Relaxed structures: SrCN2

Films of SrCN2 with (11-20) faces were cut to different thicknesses. Each has the bulk's composition, and bare surfaces. The in-plane lattice was held at the bulk's, and all atoms relaxed.

SrCN2 (R-3m), relaxed in HSE06:
{"group": "R-3m", "cell": {"a": 3.984, "c": 15.058}, "sites": [["C", "3b", 0, 0, 0.5], ["N", "6c", 0, 0, 0.4186], ["Sr", "3a", 0, 0, 0]]}

SrCN2 (R-3m), relaxed in r2SCAN+rVV10:
{"group": "R-3m", "cell": {"a": 3.947, "c": 15.091}, "sites": [["C", "3b", 0, 0, 0.5], ["N", "6c", 0, 0, 0.4185], ["Sr", "3a", 0, 0, 0]]}

The (11-20) surface of SrCN2 (R-3m), 3.9 Å film, relaxed in HSE06:
8
Lattice="6.8085 0.0307 0 -2.1693 5.0773 0 0 0 14.9709" pbc="T T F"
N -0.019 1.942 6.507
C -1.085 2.539 6.489
N 4.658 3.166 6.507
Sr 2.32 2.554 6.928
Sr 0 0 8.043
C 3.404 0.015 8.482
N 2.338 0.612 8.464
N 2.301 4.496 8.464

The (11-20) surface of SrCN2 (R-3m), 3.9 Å film, relaxed in PBEsol:
8
Lattice="6.77 0.0003 0 -2.1796 5.054 0 0 0 14.9709" pbc="T T F"
N -0.028 1.903 6.512
C -1.09 2.527 6.498
N 4.618 3.151 6.512
Sr 2.295 2.527 6.913
Sr 0 0 8.058
C 3.385 0 8.473
N 2.323 0.624 8.459
N 2.268 4.43 8.459

The (11-20) surface of SrCN2 (R-3m), 3.9 Å film, relaxed in r2SCAN:
8
Lattice="6.8089 0.0129 0 -2.1827 5.0808 0 0 0 14.9709" pbc="T T F"
N -0.034 1.919 6.521
C -1.091 2.54 6.508
N 4.661 3.174 6.521
Sr 2.313 2.547 6.883
Sr 0 0 8.088
C 3.404 0.006 8.463
N 2.347 0.628 8.45
N 2.279 4.466 8.45

The (11-20) surface of SrCN2 (R-3m), 3.9 Å film, relaxed in r2SCAN+rVV10:
8
Lattice="6.7881 -0.0085 0 -2.192 5.0691 0 0 0 14.9709" pbc="T T F"
N -0.05 1.895 6.531
C -1.096 2.535 6.519
N 4.646 3.165 6.531
Sr 2.298 2.53 6.854
Sr 0 0 8.117
N 2.348 0.635 8.44
N 2.248 4.426 8.44
C 3.394 -0.004 8.452

The (11-20) surface of SrCN2 (R-3m), 5.9 Å film, relaxed in HSE06:
12
Lattice="6.8085 0.0307 0 -2.1693 5.0773 0 0 0 16.9418" pbc="T T F"
N -0.038 1.902 6.604
C -1.085 2.539 6.593
Sr 2.32 2.554 6.613
N 4.677 3.206 6.604
Sr 0 0 8.471
C 3.404 0.015 8.471
N 2.503 0.84 8.471
N 2.136 4.268 8.471
N -0.038 1.902 10.337
C -1.085 2.539 10.349
Sr 2.32 2.554 10.329
N 4.677 3.206 10.337

The (11-20) surface of SrCN2 (R-3m), 5.9 Å film, relaxed in PBEsol:
12
Lattice="6.77 0.0003 0 -2.1796 5.054 0 0 0 16.9418" pbc="T T F"
N -0.043 1.87 6.629
C -1.09 2.527 6.621
Sr 2.295 2.527 6.625
N 4.633 3.184 6.629
Sr 0 0 8.471
C 3.385 0 8.471
N 2.483 0.838 8.471
N 2.108 4.216 8.471
N -0.043 1.87 10.313
C -1.09 2.527 10.321
Sr 2.295 2.527 10.316
N 4.633 3.184 10.313

The (11-20) surface of SrCN2 (R-3m), 5.9 Å film, relaxed in r2SCAN:
12
Lattice="6.8089 0.0129 0 -2.1827 5.0808 0 0 0 16.9418" pbc="T T F"
N -0.046 1.892 6.614
C -1.091 2.54 6.607
Sr 2.313 2.547 6.607
N 4.673 3.202 6.614
Sr 0 0 8.471
C 3.404 0.006 8.471
N 2.502 0.837 8.471
N 2.124 4.257 8.471
N -0.046 1.892 10.328
C -1.091 2.54 10.335
Sr 2.313 2.547 10.335
N 4.673 3.202 10.328

The (11-20) surface of SrCN2 (R-3m), 5.9 Å film, relaxed in r2SCAN+rVV10:
12
Lattice="6.7881 -0.0085 0 -2.192 5.0691 0 0 0 16.9418" pbc="T T F"
N -0.057 1.876 6.621
C -1.096 2.535 6.615
Sr 2.298 2.53 6.606
N 4.653 3.184 6.621
Sr 0 0 8.471
C 3.394 -0.004 8.471
N 2.495 0.829 8.471
N 2.101 4.231 8.471
N -0.057 1.876 10.321
C -1.096 2.535 10.326
Sr 2.298 2.53 10.335
N 4.653 3.184 10.321

The (11-20) surface of SrCN2 (R-3m), 7.9 Å film, relaxed in HSE06:
16
Lattice="6.8085 0.0307 0 -2.1693 5.0773 0 0 0 18.9126" pbc="T T F"
N -0.04 1.9 6.566
C -1.085 2.539 6.553
N 4.679 3.208 6.566
Sr 2.32 2.554 6.698
Sr 0 0 8.312
C 3.404 0.015 8.503
N 2.491 0.83 8.5
N 2.148 4.278 8.5
N -0.172 1.724 10.413
C -1.085 2.539 10.41
N 4.811 3.384 10.413
Sr 2.32 2.554 10.6
Sr 0 0 12.214
N 2.36 0.654 12.346
N 2.28 4.454 12.346
C 3.404 0.015 12.36

The (11-20) surface of SrCN2 (R-3m), 7.9 Å film, relaxed in PBEsol:
16
Lattice="6.77 0.0003 0 -2.1796 5.054 0 0 0 18.9126" pbc="T T F"
N -0.045 1.871 6.599
C -1.09 2.527 6.589
N 4.635 3.184 6.599
Sr 2.295 2.527 6.718
Sr 0 0 8.331
C 3.385 0 8.512
N 2.469 0.827 8.51
N 2.121 4.227 8.51
N -0.174 1.7 10.403
C -1.09 2.527 10.401
N 4.764 3.354 10.403
Sr 2.295 2.527 10.582
Sr 0 0 12.194
C 3.385 0 12.324
N 2.34 0.657 12.314
N 2.251 4.398 12.314

The (11-20) surface of SrCN2 (R-3m), 7.9 Å film, relaxed in r2SCAN:
16
Lattice="6.8089 0.0129 0 -2.1827 5.0808 0 0 0 18.9126" pbc="T T F"
N -0.048 1.891 6.582
C -1.091 2.54 6.573
N 4.675 3.202 6.582
Sr 2.313 2.547 6.688
Sr 0 0 8.33
C 3.404 0.006 8.504
N 2.491 0.828 8.501
N 2.135 4.266 8.501
N -0.178 1.719 10.412
C -1.091 2.54 10.409
N 4.804 3.375 10.412
Sr 2.313 2.547 10.582
Sr 0 0 12.225
C 3.404 0.006 12.339
N 2.362 0.655 12.331
N 2.265 4.438 12.331

The (11-20) surface of SrCN2 (R-3m), 7.9 Å film, relaxed in r2SCAN+rVV10:
16
Lattice="6.7881 -0.0085 0 -2.192 5.0691 0 0 0 18.9126" pbc="T T F"
N -0.059 1.876 6.596
C -1.096 2.535 6.589
N 4.655 3.184 6.596
Sr 2.298 2.53 6.687
Sr 0 0 8.344
C 3.394 -0.004 8.506
N 2.484 0.821 8.502
N 2.112 4.24 8.502
N -0.186 1.709 10.41
C -1.096 2.535 10.407
N 4.782 3.351 10.41
Sr 2.298 2.53 10.569
Sr 0 0 12.226
C 3.394 -0.004 12.324
N 2.357 0.654 12.317
N 2.239 4.407 12.317
